Relaxed structures from a DFT study of In on Al's site in AlF3 (R-3c)

They can include metastable forms and reference structures, such as a clean host or a free molecule. Learned potentials proposed many of the starting structures, and made any amorphous part.

A periodic cell (Al15F48In), relaxed in r2SCAN:
64
Lattice="-4.884 -8.4593 0 -9.768 0 0 -4.884 -2.8198 -8.323" pbc="T T T"
F -14.272 -9.884 -7.271
F -11.174 -8.155 -7.326
F -16.091 -8.089 -7.272
F -13.63 -7.41 -7.275
F -6.906 -5.592 -7.329
F -11.254 -3.179 -7.323
F -9.128 -9.742 -7.165
F -8.758 -7.305 -7.237
F -11.736 -5.695 -7.237
F -13.653 -4.151 -7.168
F -8.848 -3.925 -7.24
F -6.558 -3.033 -7.171
Al -14.663 -8.46 -6.246
Al -9.766 -8.401 -6.203
Al -12.175 -4.27 -6.203
Al -7.395 -4.253 -6.204
F -15.698 -9.5 -5.211
F -10.794 -9.546 -5.237
F -13.242 -8.835 -5.214
F -15.048 -7.041 -5.215
F -10.276 -7.02 -5.2
F -8.336 -5.384 -5.2
F -5.884 -4.57 -5.249
F -10.725 -4.522 -5.199
F -12.653 -2.802 -5.248
F -8.369 -8.715 -5.093
F -13.147 -5.321 -5.093
F -7.816 -2.883 -5.096
Al -9.78 -5.642 -4.165
Al -4.896 -5.641 -4.165
Al -7.338 -1.411 -4.164
Al -2.453 -1.412 -4.165
F -11.743 -8.399 -3.233
F -6.413 -5.961 -3.238
F -11.19 -2.568 -3.236
F -6.905 -8.481 -3.08
F -8.834 -6.763 -3.13
F -13.676 -6.713 -3.082
F -11.224 -5.901 -3.128
F -9.283 -4.265 -3.13
F -4.512 -4.24 -3.116
F -6.318 -2.447 -3.114
F -3.861 -1.782 -3.118
F -8.766 -1.738 -3.092
Al -12.166 -7.031 -2.124
Al -7.383 -7.011 -2.126
Al -9.792 -2.884 -2.128
Al -4.896 -2.822 -2.084
F -13.005 -8.251 -1.156
F -5.905 -7.127 -1.16
F -10.427 -1.544 -1.166
F -10.712 -7.359 -1.09
F -7.827 -5.587 -1.094
F -10.801 -3.977 -1.091
F -5.929 -3.873 -1.055
F -3.467 -3.194 -1.058
F -5.287 -1.399 -1.058
F -8.304 -8.104 -1.006
F -12.653 -5.689 -1.001
F -8.386 -3.128 -1.003
In -4.893 -8.457 -0.005
Al -7.337 -4.232 -0.004
Al -2.454 -4.232 -0.003
Al -4.896 -0.002 -0.004

A periodic cell (Al15F48In, charge -2), relaxed in r2SCAN:
64
Lattice="-4.884 -8.4593 0 -9.768 0 0 -4.884 -2.8198 -8.323" pbc="T T T"
Al -12.263 -7.056 -8.315
F -11.255 -8.121 -7.251
F -8.783 -7.355 -7.267
F -6.928 -5.715 -7.261
F -8.795 -3.941 -7.283
F -11.143 -3.166 -7.294
F -14.204 -9.884 -7.223
F -16.109 -8.175 -7.238
F -13.674 -7.392 -7.243
F -11.799 -5.689 -7.218
F -13.649 -4.019 -7.231
F -9.156 -9.791 -7.137
F -6.521 -3.03 -7.072
Al -12.249 -4.21 -6.275
Al -14.656 -8.476 -6.228
Al -9.78 -8.491 -6.233
Al -7.338 -4.252 -6.228
F -10.819 -9.581 -5.208
F -15.672 -9.505 -5.178
F -13.249 -8.85 -5.179
F -15.017 -7.059 -5.224
F -10.232 -7.069 -5.206
F -8.36 -5.357 -5.235
F -10.78 -4.574 -5.217
F -5.858 -4.574 -5.24
F -12.627 -2.773 -5.239
F -8.369 -8.729 -5.08
F -13.177 -5.27 -5.087
F -7.846 -2.915 -5.04
Al -14.659 -5.657 -4.161
Al -9.777 -5.67 -4.186
Al -7.328 -9.86 -4.146
Al -7.359 -1.442 -4.135
F -6.503 -6.002 -3.464
F -11.702 -8.413 -3.276
F -11.193 -2.598 -3.258
F -9.307 -4.267 -3.164
F -6.931 -8.462 -3.087
F -13.629 -6.734 -3.105
F -8.79 -6.735 -3.118
F -11.215 -5.954 -3.142
F -4.569 -4.275 -3.059
F -6.317 -2.454 -3.085
F -3.852 -1.828 -3.119
F -8.791 -1.764 -3.041
Al -12.115 -7.099 -2.082
Al -7.257 -6.9 -2.062
Al -9.848 -2.957 -2.075
Al -4.889 -2.821 -2.055
F -5.88 -6.101 -1.282
F -12.635 -8.392 -1.088
F -10.561 -7.266 -1.093
F -8.061 -5.519 -1.072
F -10.798 -4.255 -1.132
F -3.453 -3.251 -1.06
F -5.194 -1.333 -1.098
F -8.218 -8.026 -0.968
F -12.67 -5.766 -0.989
F -5.973 -3.71 -0.974
F -8.414 -3.141 -0.998
F -10.687 -1.97 -0.983
In -5.093 -8.314 -0.53
Al -9.707 -8.424 -0.007
Al -12.214 -4.308 -0.001

A periodic cell (Al15F48In, charge -1, atomic moments summing to 0.8 μB), relaxed in r2SCAN:
64
Lattice="-4.884 -8.4593 0 -9.768 0 0 -4.884 -2.8198 -8.323" pbc="T T T"
Al -12.255 -7.039 -8.322
F -11.215 -8.132 -7.307
F -13.657 -7.39 -7.255
F -6.906 -5.643 -7.309
F -8.828 -3.927 -7.254
F -11.212 -3.154 -7.305
F -14.24 -9.877 -7.245
F -16.1 -8.123 -7.247
F -8.765 -7.322 -7.246
F -11.746 -5.678 -7.248
F -9.12 -9.761 -7.128
F -13.667 -4.143 -7.139
F -6.548 -3.016 -7.137
Al -14.663 -8.462 -6.231
Al -9.774 -8.444 -6.221
Al -12.207 -4.24 -6.223
Al -7.355 -4.24 -6.225
F -10.809 -9.565 -5.234
F -15.693 -9.491 -5.19
F -13.25 -8.838 -5.197
F -15.042 -7.049 -5.199
F -10.262 -7.03 -5.223
F -8.335 -5.368 -5.224
F -5.862 -4.573 -5.246
F -10.74 -4.529 -5.223
F -12.658 -2.781 -5.24
F -8.376 -8.705 -5.058
F -13.134 -5.317 -5.06
F -7.823 -2.898 -5.06
Al -9.781 -5.642 -4.199
Al -4.888 -5.646 -4.153
Al -7.347 -1.418 -4.151
Al -7.336 -9.86 -4.147
F -11.7 -8.379 -3.298
F -6.462 -5.932 -3.315
F -11.193 -2.611 -3.292
F -8.835 -6.758 -3.153
F -9.287 -4.265 -3.155
F -6.891 -8.461 -3.052
F -13.666 -6.73 -3.058
F -11.218 -5.903 -3.147
F -4.524 -4.246 -3.093
F -6.316 -2.436 -3.092
F -3.85 -1.787 -3.093
F -8.784 -1.737 -3.063
Al -12.112 -7.057 -2.116
Al -7.39 -6.948 -2.121
Al -9.838 -2.92 -2.116
Al -4.896 -2.822 -2.063
F -5.966 -6.767 -1.16
F -12.688 -8.365 -1.145
F -10.588 -7.285 -1.109
F -7.958 -5.517 -1.116
F -10.801 -4.131 -1.119
F -5.959 -3.857 -1.052
F -3.467 -3.228 -1.054
F -10.673 -1.776 -1.131
F -5.259 -1.382 -1.054
F -8.262 -8.076 -0.991
F -12.654 -5.738 -0.988
F -8.423 -3.112 -0.993
In -14.673 -8.452 -0.237
Al -9.749 -8.44 0.001
Al -12.217 -4.27 0

A periodic cell (Al15F48In, charge -2), relaxed in r2SCAN:
64
Lattice="-4.884 -8.4593 0 -9.768 0 0 -4.884 -2.8198 -8.323" pbc="T T T"
Al -12.155 -7.078 -8.298
Al -7.324 -6.998 -8.288
Al -9.73 -2.829 -8.313
In -5.286 -3.024 -7.832
F -14.416 -9.763 -7.392
F -13.316 -4.308 -7.438
F -11.154 -8.193 -7.296
F -8.779 -7.255 -7.255
F -6.912 -5.588 -7.285
F -8.86 -4.051 -7.323
F -9.058 -9.677 -7.21
F -16.108 -8.025 -7.206
F -13.582 -7.376 -7.228
F -11.52 -5.804 -7.175
F -11.125 -3.178 -7.237
F -12.318 -10.721 -6.97
Al -7.302 -3.98 -6.321
Al -14.65 -8.446 -6.246
Al -9.718 -8.428 -6.224
Al -12.104 -4.315 -6.236
F -12.646 -2.833 -5.268
F -15.666 -9.531 -5.231
F -10.75 -9.525 -5.178
F -13.248 -8.873 -5.203
F -15.031 -7.058 -5.173
F -10.189 -7.055 -5.167
F -13.174 -5.317 -5.165
F -8.338 -5.283 -5.226
F -5.893 -4.568 -5.166
F -8.318 -8.736 -5.094
F -10.755 -4.568 -5.115
F -7.774 -2.981 -4.839
Al -4.879 -5.618 -4.161
Al -12.184 -1.445 -4.18
Al -9.703 -5.654 -4.147
Al -7.314 -1.422 -4.137
F -11.156 -2.615 -3.28
F -11.785 -8.422 -3.186
F -6.323 -5.962 -3.153
F -6.865 -8.501 -3.117
F -13.619 -6.658 -3.119
F -8.703 -6.738 -3.132
F -11.148 -6.003 -3.074
F -9.289 -4.279 -3.069
F -4.439 -4.212 -3.116
F -6.255 -2.428 -3.072
F -3.824 -1.779 -3.116
F -8.711 -1.732 -3.043
Al -7.283 -7.057 -2.075
Al -9.751 -2.857 -2.09
Al -4.855 -2.818 -2.063
Al -12.233 -7.077 -2.027
F -10.399 -1.51 -1.279
F -13.18 -8.144 -1.067
F -8.338 -8.143 -1.08
F -10.75 -7.441 -1.077
F -5.88 -7.24 -1.108
F -5.865 -3.919 -1.058
F -3.42 -3.14 -1.059
F -12.601 -5.609 -1.003
F -7.779 -5.628 -1.038
F -10.758 -3.947 -1.03
F -8.309 -3.2 -1.014
F -5.303 -1.418 -1.047

A periodic cell (Al15F48In, charge -2), relaxed in r2SCAN:
64
Lattice="-4.884 -8.4593 0 -9.768 0 0 -4.884 -2.8198 -8.323" pbc="T T T"
F -8.781 -7.362 -7.279
F -11.761 -5.664 -7.263
F -6.92 -5.739 -7.252
F -8.781 -3.936 -7.279
F -11.123 -3.144 -7.271
F -14.183 -9.872 -7.227
F -9.181 -9.794 -7.161
F -16.106 -8.186 -7.228
F -11.275 -8.089 -7.239
F -13.684 -7.367 -7.24
F -13.642 -4.058 -7.197
F -6.482 -3.069 -7.163
Al -9.785 -8.492 -6.253
Al -12.226 -4.21 -6.27
Al -7.301 -4.248 -6.257
Al -14.652 -8.471 -6.223
F -10.81 -9.585 -5.226
F -15.667 -9.503 -5.173
F -13.241 -8.842 -5.188
F -15.03 -7.066 -5.192
F -10.216 -7.056 -5.225
F -8.332 -5.338 -5.23
F -10.765 -4.564 -5.231
F -5.84 -4.586 -5.24
F -12.633 -2.774 -5.237
F -8.366 -8.731 -5.091
F -13.145 -5.299 -5.091
F -7.799 -2.902 -5.083
Al -14.631 -5.657 -4.155
Al -9.77 -5.653 -4.209
Al -7.33 -9.853 -4.148
Al -7.347 -1.44 -4.147
F -6.448 -5.949 -3.357
F -11.686 -8.4 -3.315
F -11.195 -2.602 -3.283
F -8.793 -6.739 -3.157
F -11.199 -5.951 -3.156
F -9.311 -4.258 -3.171
F -6.933 -8.438 -3.077
F -13.602 -6.723 -3.089
F -4.526 -4.258 -3.082
F -6.306 -2.445 -3.084
F -8.779 -1.785 -3.066
F -3.848 -1.805 -3.104
Al -12.066 -7.112 -2.083
Al -7.343 -6.893 -2.082
Al -9.87 -2.948 -2.077
Al -4.883 -2.83 -2.056
F -12.402 -8.457 -1.072
F -10.471 -7.229 -1.119
F -6.02 -6.376 -1.101
F -8.091 -5.473 -1.115
F -10.785 -4.282 -1.133
F -3.458 -3.28 -1.062
F -5.182 -1.366 -1.066
F -8.194 -8.043 -0.967
F -12.645 -5.798 -0.979
F -5.979 -3.804 -1.034
F -8.436 -3.103 -0.988
F -10.821 -2.011 -1.013
In -14.688 -8.426 -0.606
Al -9.696 -8.422 -0.003
Al -12.203 -4.323 -0.004
Al -7.396 -4.219 -0.002

A periodic cell (Al37F114In), relaxed in r2SCAN:
152
Lattice="0 0 -12.4844 7.326 9.8692 4.1615 12.21 -1.4099 -4.1615" pbc="T T T"
F 12.835 0.132 -15.478
Al 12.222 1.477 -14.51
F 6.328 0.325 -13.516
F 11.188 0.351 -13.529
F 8.755 1.054 -13.526
F 11.748 2.858 -13.501
F 13.634 1.15 -13.426
Al 4.878 0.006 -12.486
Al 9.759 -0.002 -12.473
Al 12.212 4.255 -12.466
F 3.429 -0.357 -11.457
F 8.333 3.143 -11.453
F 5.89 3.883 -11.454
F 10.784 -1.056 -11.439
F 8.331 -0.32 -11.415
F 5.288 1.407 -11.435
F 10.187 1.418 -11.448
F 3.438 3.161 -11.44
F 13.225 3.173 -11.441
F 10.773 3.915 -11.435
F 15.668 3.9 -11.441
F 12.639 5.658 -11.436
F 15.594 7.351 -11.405
F 17.887 8.229 -11.316
Al 4.869 2.828 -10.406
Al 9.766 2.828 -10.406
Al 14.659 2.825 -10.401
Al 12.211 7.067 -10.401
Al 17.029 7.025 -10.347
F 2.035 0.005 -9.367
F 6.879 0.008 -9.373
F 11.804 0.003 -9.369
F 3.86 1.76 -9.365
F 8.748 1.76 -9.367
F 13.648 1.757 -9.359
F 6.302 2.495 -9.371
F 11.215 2.495 -9.392
F 4.445 4.226 -9.355
F 9.34 4.24 -9.367
F 14.214 4.225 -9.355
F 6.316 5.901 -9.403
F 11.189 5.994 -9.372
F 8.732 6.721 -9.35
F 13.634 6.711 -9.353
F 11.782 8.472 -9.367
F 16.07 5.925 -9.338
F 16.608 8.413 -9.264
Al 2.444 1.419 -8.312
Al 7.304 1.424 -8.342
Al 12.204 1.417 -8.334
Al 4.893 5.642 -8.324
Al 9.771 5.648 -8.322
Al 14.628 5.627 -8.304
F 10.705 1.103 -7.382
F 3.461 0.337 -7.286
F 8.283 0.324 -7.307
F 13.223 0.355 -7.278
F 1.02 1.058 -7.278
F 5.882 1.081 -7.291
F 2.884 2.814 -7.253
F 7.745 2.826 -7.293
F 12.617 2.813 -7.28
F 5.902 4.586 -7.274
F 10.772 4.551 -7.292
F 15.642 4.551 -7.273
F 8.345 5.311 -7.28
F 13.2 5.296 -7.275
F 15.059 7.046 -7.279
F 5.303 7.078 -7.296
F 13.208 8.798 -7.279
F 10.257 7.009 -7.243
F 8.35 8.557 -7.154
Al 9.716 0.044 -6.298
Al 0 0 -6.242
Al 4.892 -0.002 -6.245
Al 7.342 4.237 -6.245
Al 12.195 4.221 -6.239
Al 9.821 8.415 -6.186
Al 14.644 8.461 -6.24
F 11.187 -0.098 -5.33
F 6.328 -0.339 -5.205
F 4.476 1.413 -5.205
F 9.279 1.45 -5.242
F 14.233 1.382 -5.189
F 11.192 3.148 -5.205
F 6.336 3.163 -5.209
F 3.894 3.908 -5.211
F 8.764 3.908 -5.193
F 13.635 3.874 -5.21
F 6.92 5.646 -5.205
F 11.791 5.633 -5.192
F 16.652 5.645 -5.232
F 13.654 7.378 -5.193
F 18.516 7.401 -5.207
F 6.313 8.104 -5.206
F 11.254 8.135 -5.177
F 16.076 8.122 -5.198
F 8.831 7.356 -5.103
Al 4.907 2.831 -4.18
Al 9.766 2.811 -4.162
Al 14.643 2.817 -4.16
Al 7.333 7.042 -4.151
Al 17.092 7.04 -4.172
Al 12.232 7.035 -4.143
F 2.928 0.046 -3.219
F 7.754 -0.013 -3.118
F 5.902 1.748 -3.131
F 10.804 1.737 -3.134
F 3.465 2.533 -3.146
F 8.347 2.465 -3.112
F 13.221 2.558 -3.082
F 5.321 4.234 -3.129
F 10.197 4.219 -3.117
F 15.092 4.233 -3.13
F 8.322 5.964 -3.092
F 13.234 5.964 -3.113
F 5.888 6.702 -3.126
F 10.788 6.699 -3.118
F 15.676 6.7 -3.119
F 7.732 8.456 -3.116
F 12.657 8.451 -3.112
F 17.502 8.454 -3.117
Al 2.506 1.433 -2.136
Al 7.325 1.392 -2.083
Al 4.878 5.634 -2.083
Al 9.77 5.631 -2.078
Al 14.668 5.63 -2.078
F 1.648 0.23 -1.168
F 3.942 1.108 -1.079
F 11.206 8.779 -1.07
F 6.897 2.801 -1.049
F 8.763 4.543 -1.05
F 3.868 4.559 -1.043
F 13.647 4.576 -1.03
F 6.311 5.286 -1.044
F 11.204 5.316 -1.032
F 16.099 5.298 -1.044
F 9.349 7.041 -1.037
F 14.249 7.052 -1.05
F 16.108 8.816 -1.027
F 8.752 9.515 -1.045
In 0.002 0.002 -0.001
Al 7.324 4.203 -0.019
Al 9.777 8.462 -0.011
Al 14.659 8.453 0.001
F 5.903 7.309 0.941
F 7.788 5.6 1.016
F 10.781 7.405 1.042
F 8.348 8.108 1.044
F 13.209 8.133 1.031
Al 7.315 6.981 2.024
F 6.702 8.327 2.992

A periodic cell (Al37F114In, charge -2), relaxed in r2SCAN:
152
Lattice="0 0 -12.4844 7.326 9.8692 4.1615 12.21 -1.4099 -4.1615" pbc="T T T"
F 12.881 0.209 -15.525
F 9.643 -0.816 -15.257
Al 12.243 1.457 -14.539
F 6.3 0.35 -13.512
F 11.21 0.385 -13.475
F 8.718 1.024 -13.515
F 11.759 2.852 -13.502
F 13.651 1.174 -13.407
Al 4.876 0.014 -12.478
Al 9.762 -0.002 -12.464
Al 12.207 4.246 -12.475
In 19.103 8.255 -12.037
F 10.176 1.451 -11.456
F 15.653 3.861 -11.459
F 15.489 7.26 -11.464
F 10.811 -0.99 -11.375
F 3.546 -0.354 -11.369
F 5.316 1.436 -11.438
F 3.445 3.187 -11.429
F 8.33 3.159 -11.442
F 13.21 3.162 -11.445
F 5.892 3.902 -11.441
F 10.767 3.925 -11.435
F 12.635 5.645 -11.44
F 17.452 5.658 -11.434
F 8.341 -0.248 -11.34
Al 17.082 7.32 -10.478
Al 4.875 2.841 -10.397
Al 9.765 2.836 -10.396
Al 14.645 2.821 -10.407
Al 12.2 7.064 -10.405
F 2.034 -0.005 -9.39
F 3.87 1.763 -9.364
F 8.745 1.767 -9.359
F 13.629 1.764 -9.365
F 6.31 2.489 -9.358
F 11.215 2.494 -9.389
F 14.224 4.242 -9.383
F 6.314 5.912 -9.392
F 11.195 5.969 -9.388
F 16.066 6.014 -9.405
F 8.752 6.673 -9.371
F 13.618 6.735 -9.36
F 11.779 8.466 -9.356
F 6.875 0 -9.334
F 11.812 0.006 -9.348
F 4.462 4.236 -9.342
F 9.342 4.231 -9.347
F 16.604 8.31 -8.977
Al 14.683 5.671 -8.364
Al 2.436 1.409 -8.335
Al 7.317 1.419 -8.315
Al 12.198 1.415 -8.31
Al 4.894 5.68 -8.303
Al 9.787 5.656 -8.302
F 10.702 1.126 -7.369
F 8.644 8.407 -7.399
F 3.461 0.331 -7.301
F 8.317 0.347 -7.289
F 13.203 0.357 -7.284
F 1.037 1.057 -7.27
F 5.876 1.086 -7.282
F 7.729 2.831 -7.269
F 12.647 2.816 -7.28
F 10.79 4.499 -7.317
F 5.901 4.588 -7.267
F 15.659 4.577 -7.308
F 13.23 5.296 -7.308
F 15.052 7.051 -7.259
F 13.25 8.819 -7.29
F 2.883 2.794 -7.242
F 8.368 5.305 -7.248
F 10.432 6.906 -7.18
Al 12.217 4.231 -6.26
Al 0.013 0.008 -6.224
Al 4.877 -0.003 -6.247
Al 9.768 0.019 -6.248
Al 7.322 4.243 -6.221
Al 9.857 8.389 -6.224
Al 14.664 8.474 -6.235
F 11.185 -0.14 -5.302
F 16.627 5.664 -5.251
F 6.294 -0.367 -5.243
F 4.458 1.405 -5.193
F 14.222 1.44 -5.188
F 9.27 1.451 -5.225
F 6.288 3.175 -5.184
F 11.195 3.171 -5.21
F 3.85 3.893 -5.185
F 8.744 3.896 -5.174
F 13.646 3.912 -5.212
F 6.914 5.649 -5.188
F 11.803 5.637 -5.207
F 13.655 7.39 -5.195
F 18.526 7.393 -5.209
F 6.288 8.128 -5.154
F 16.082 8.119 -5.192
F 8.822 7.374 -5.122
F 11.248 8.136 -5.142
Al 9.772 2.798 -4.161
Al 14.633 2.832 -4.152
Al 12.239 7.032 -4.151
Al 17.105 7.034 -4.163
Al 7.316 7.082 -4.172
Al 4.838 2.821 -4.138
F 7.505 0.057 -3.197
F 17.493 8.461 -3.151
F 2.88 0.002 -3.143
F 5.852 1.819 -3.07
F 10.811 1.794 -3.112
F 3.411 2.462 -3.102
F 8.345 2.47 -3.094
F 13.227 2.639 -3.055
F 5.271 4.246 -3.123
F 10.18 4.235 -3.131
F 15.11 4.253 -3.135
F 13.235 5.949 -3.136
F 8.323 5.99 -3.108
F 5.908 6.706 -3.1
F 10.801 6.69 -3.122
F 15.673 6.704 -3.123
F 12.646 8.445 -3.113
F 7.75 8.469 -3.099
Al 7.307 1.404 -2.082
Al 9.761 5.639 -2.093
Al 14.665 5.638 -2.08
Al 4.867 5.655 -2.088
Al 2.375 1.364 -2.019
F 1.46 0.293 -1.057
F 8.755 4.559 -1.054
F 16.082 5.298 -1.051
F 9.364 7.051 -1.063
F 14.193 7.052 -1.088
F 11.188 8.791 -1.061
F 16.037 8.8 -1.085
F 3.884 1.09 -1.024
F 6.907 2.811 -1.025
F 3.862 4.59 -1.037
F 13.64 4.576 -1.038
F 6.303 5.282 -1.048
F 11.195 5.308 -1.041
F 8.767 9.531 -1.036
Al 7.321 4.223 -0.008
Al 14.645 8.445 -0.006
Al 9.773 8.461 0.007
F 5.885 7.239 0.878
F 7.783 5.601 1.026
F 10.771 7.374 1.034
F 8.347 8.055 0.981
F 13.157 8.115 0.999
Al 7.311 7.01 2.034
F 6.713 8.389 2.815

A periodic cell (Al37F114In, charge -1, atomic moments summing to 0.8 μB), relaxed in r2SCAN:
152
Lattice="0 0 -12.4844 7.326 9.8692 4.1615 12.21 -1.4099 -4.1615" pbc="T T T"
F 12.843 0.113 -15.447
Al 12.226 1.441 -14.534
F 6.376 0.31 -13.499
F 11.189 0.359 -13.508
F 8.767 1.065 -13.524
F 11.766 2.848 -13.514
F 16.107 5.269 -13.542
F 13.642 1.168 -13.404
Al 4.894 0.024 -12.489
Al 9.764 -0.006 -12.478
Al 12.215 4.242 -12.476
F 5.892 3.882 -11.45
F 10.786 -1.057 -11.434
F 3.47 -0.344 -11.443
F 8.34 -0.313 -11.403
F 5.32 1.41 -11.418
F 10.187 1.414 -11.439
F 8.338 3.14 -11.45
F 3.448 3.16 -11.439
F 13.227 3.172 -11.436
F 10.771 3.911 -11.449
F 15.666 3.89 -11.446
F 12.629 5.654 -11.441
F 15.597 7.348 -11.414
F 17.906 8.243 -11.287
Al 4.871 2.825 -10.4
Al 9.778 2.825 -10.404
Al 14.665 2.822 -10.4
Al 17.065 7.046 -10.372
Al 12.216 7.074 -10.405
F 6.874 0.017 -9.375
F 11.824 0.001 -9.369
F 3.868 1.75 -9.363
F 8.746 1.768 -9.367
F 6.305 2.506 -9.36
F 11.243 2.497 -9.413
F 9.356 4.237 -9.368
F 14.226 4.227 -9.358
F 6.321 5.731 -9.44
F 11.186 6.008 -9.378
F 8.709 6.702 -9.355
F 13.636 6.708 -9.356
F 11.81 8.492 -9.379
F 2.045 0.005 -9.347
F 13.664 1.757 -9.344
F 4.408 4.197 -9.338
F 16.076 5.946 -9.348
F 16.593 8.408 -9.242
Al 2.443 1.42 -8.317
Al 7.304 1.429 -8.338
Al 12.213 1.403 -8.321
Al 4.905 5.623 -8.328
Al 14.644 5.635 -8.313
Al 9.763 5.661 -8.326
F 10.654 1.128 -7.471
F 3.461 0.344 -7.277
F 8.271 0.315 -7.319
F 13.236 0.339 -7.251
F 1.023 1.06 -7.273
F 5.88 1.083 -7.288
F 7.746 2.83 -7.288
F 12.607 2.804 -7.273
F 5.891 4.56 -7.257
F 10.779 4.562 -7.303
F 15.653 4.552 -7.285
F 8.342 5.307 -7.282
F 13.214 5.286 -7.28
F 5.297 7.04 -7.28
F 10.261 7.012 -7.253
F 15.065 7.046 -7.272
F 13.224 8.8 -7.284
F 2.89 2.807 -7.242
F 8.334 8.571 -7.133
Al 9.709 0.109 -6.288
Al 0.004 0 -6.247
Al 4.887 -0.006 -6.241
Al 7.342 4.244 -6.239
Al 12.191 4.22 -6.242
Al 9.789 8.435 -6.214
Al 14.649 8.468 -6.238
F 11.116 0.253 -5.301
F 9.131 1.535 -5.277
F 6.324 -0.348 -5.207
F 4.488 1.415 -5.205
F 14.265 1.365 -5.191
F 6.347 3.161 -5.198
F 11.164 3.161 -5.217
F 3.907 3.912 -5.214
F 13.63 3.857 -5.217
F 8.759 3.957 -5.175
F 6.908 5.65 -5.203
F 11.799 5.633 -5.195
F 16.643 5.666 -5.247
F 13.652 7.386 -5.196
F 18.513 7.417 -5.206
F 6.31 8.1 -5.185
F 11.235 8.127 -5.189
F 16.073 8.133 -5.183
F 8.843 7.347 -5.085
In 12.207 -1.4 -4.392
Al 4.915 2.834 -4.176
Al 9.747 2.815 -4.166
Al 14.641 2.8 -4.163
Al 7.338 7.048 -4.156
Al 12.222 7.044 -4.153
Al 17.104 7.055 -4.158
F 2.977 0.079 -3.303
F 3.467 2.552 -3.158
F 7.755 -0.005 -3.119
F 5.908 1.75 -3.127
F 10.778 1.765 -3.118
F 8.334 2.492 -3.094
F 13.221 2.561 -3.091
F 5.327 4.239 -3.125
F 10.193 4.23 -3.122
F 15.084 4.232 -3.141
F 8.317 5.967 -3.083
F 13.24 5.98 -3.118
F 5.897 6.703 -3.116
F 10.789 6.702 -3.113
F 15.692 6.696 -3.114
F 7.738 8.456 -3.111
F 12.655 8.459 -3.125
F 17.514 8.473 -3.087
Al 2.566 1.411 -2.126
Al 7.334 1.393 -2.078
Al 4.88 5.644 -2.079
Al 9.768 5.631 -2.078
Al 14.675 5.627 -2.082
F 1.977 0.128 -1.135
F 4.089 1.194 -1.116
F 8.764 4.534 -1.054
F 14.27 7.053 -1.057
F 11.198 8.758 -1.087
F 6.893 2.796 -1.037
F 3.868 4.572 -1.044
F 13.649 4.581 -1.033
F 6.312 5.28 -1.043
F 11.204 5.31 -1.035
F 9.345 7.031 -1.022
F 16.112 8.853 -1.028
F 8.746 9.501 -1.045
Al 7.327 4.2 -0.016
Al 9.765 8.463 0.002
Al 14.68 8.457 -0.003
F 5.91 7.259 0.864
F 7.806 5.595 1.002
F 10.782 7.419 1.048
F 13.219 8.126 1.02
F 8.333 8.108 1.072
Al 7.272 6.943 2.036
F 6.461 8.089 3.036

A periodic cell (Al15F48In, charge -2), relaxed in r2SCAN:
64
Lattice="-4.884 -8.4593 0 -9.768 0 0 -4.884 -2.8198 -8.323" pbc="T T T"
F -14.254 -9.88 -7.268
F -16.111 -8.143 -7.252
F -11.228 -8.11 -7.29
F -13.669 -7.379 -7.261
F -8.781 -7.344 -7.305
F -11.742 -5.683 -7.266
F -6.934 -5.684 -7.329
F -11.219 -3.171 -7.294
F -6.384 -3.121 -7.262
F -8.793 -3.866 -7.218
F -13.686 -4.165 -7.132
F -9.087 -9.77 -7.022
Al -14.675 -8.477 -6.254
Al -7.278 -4.216 -6.291
Al -9.768 -8.439 -6.224
Al -12.238 -4.256 -6.229
F -10.782 -9.573 -5.251
F -13.272 -8.896 -5.269
F -10.222 -6.998 -5.262
F -15.707 -9.511 -5.205
F -15.058 -7.081 -5.2
F -8.341 -5.308 -5.228
F -5.855 -4.627 -5.246
F -10.775 -4.536 -5.21
F -12.654 -2.798 -5.216
F -13.134 -5.358 -5.074
F -7.72 -2.881 -5.118
F -8.361 -8.662 -5.028
Al -12.211 -9.859 -4.176
Al -14.651 -5.677 -4.155
Al -9.797 -5.635 -4.182
Al -7.342 -9.853 -4.147
F -11.746 -8.241 -3.573
F -11.211 -2.591 -3.262
F -8.814 -6.75 -3.172
F -6.417 -5.957 -3.241
F -9.316 -4.246 -3.152
F -8.79 -1.77 -3.15
F -13.67 -6.731 -3.091
F -11.204 -5.971 -3.105
F -4.527 -4.239 -3.139
F -6.288 -2.4 -3.098
F -3.862 -1.782 -3.105
F -6.887 -8.467 -3.046
Al -12.173 -7.27 -2.061
Al -7.411 -6.971 -2.09
Al -9.83 -2.877 -2.103
Al -4.884 -2.847 -2.076
F -7.189 -0.518 -1.494
F -8.012 -5.5 -1.13
F -10.771 -4.094 -1.099
F -5.953 -3.893 -1.075
F -3.426 -3.295 -1.129
F -10.584 -1.689 -1.123
F -8.334 -8.107 -1.039
F -10.604 -7.258 -1.049
F -6.132 -6.862 -0.992
F -12.6 -5.762 -1.018
F -8.398 -3.108 -1.014
F -5.1 -1.502 -0.95
In -14.258 -8.318 -0.478
Al -12.209 -4.307 -0.035
Al -7.375 -4.225 -0.013
Al -4.886 -0.003 -0.002
